Crystal record: La2CrRu3P4 (P-4m2)

This crystal was built from La2CrIr3P4 (P-4m2) by replacing Ir by Ru.

VASP relaxed the cell in r2SCAN, with PBE PAW potentials (P, Cr, Ru_pv, La), a 500 eV cutoff, Gaussian smearing of 0.1 eV. That geometry also served for LDA+SOC (VASP). A copy was also relaxed with PBEsol (Quantum ESPRESSO) and the machine-learned potential MACE-MPA-0.

Computing times, on virtual CPUs of a shared Intel Xeon server
Method | k-points | One run
r2SCAN (VASP) | 7×7×3 | not given
r2SCAN (GPAW) | 7×7×3 | 20 min on 8 CPUs
PBEsol (Quantum ESPRESSO) | 7×7×3 | not given
LDA+SOC (VASP) | 7×7×3 | not given
rMGGAC (VASP) | 7×7×3 | not given
LAK (VASP) | 7×7×3 | not given
HSE06 (VASP) | 8×8×4 | not given
MACE-MPA-0 | n/a | under 1 s on 1 CPU
PBEsol+DMFT (w2dynamics) | 8×8×4 | not given
One run is the wall time to compute the 10-atom cell from scratch, at fixed geometry with those k-points, plus any analysis of its bands, orbitals and charges, which differs between methods. HSE06 (VASP) takes its exact exchange from every second k-point along each axis. DMFT's k-points and times are for primitive cells, which can have fewer atoms, and one run covers its bands and all the iterations of its loop.

r2SCAN tends to overstate a metal's moments. The formation energy's elemental references include orthorhombic P. The density of states is a broadened average over interpolated bands, and can be 20% or more from the value at the Fermi level itself. The spins were started parallel, and another order may lie lower.

The crystal is tetragonal (P-4m2). Its primitive cell in fractional coordinates:
a, b, c = 4.211, 4.211, 9.659 Å; α, β, γ = 90°, 90°, 90°
P 0.5 0.5 0.5
P 0 0 0.5
P 0 0.5 0.8669
P 0.5 0 0.1331
Cr 0 0 0
La 0 0.5 0.2621
La 0.5 0 0.7379
Ru 0.5 0.5 0
Ru 0 0.5 0.6119
Ru 0.5 0 0.3881

At 0 K, MACE-MPA-0 finds a vibration that is very soft or unstable.

Formation energy (eV/atom): r2SCAN gives −0.977, PBEsol gives −0.910, MACE-MPA-0 gives −0.883
Spin moment per atom (μB): r2SCAN gives 0.32, PBEsol gives 0.24, LDA+SOC gives 0.24
Volume per atom (Å³): r2SCAN gives 17.12, PBEsol gives 16.49, MACE-MPA-0 gives 17.14
Density of states at E_F (states/eV per atom): r2SCAN gives 0.51, PBEsol gives 0.67, LDA+SOC gives 0.72

It has no band gap in r2SCAN. With 9×9×4 k-points in place of 7×7×3, r2SCAN gives a density of states at E_F of 0.56 states/eV per atom. Dynamical mean-field theory (PBEsol+DMFT in w2dynamics; U = 4.5 eV and J = 0.7 eV on Cr d; U = 4.7 eV and J = 0.62 eV on Ru d; a static U of 2 eV on P p; no 4f states) describes the paramagnet at 600 K. Such results depend on U and J, and some true Mott insulators stay metals. The paramagnet is a bad metal, in which d electrons of Cr scatter too strongly to form quasiparticles, so it has no mass enhancement. It has unscreened d moments of up to 3.0 μB.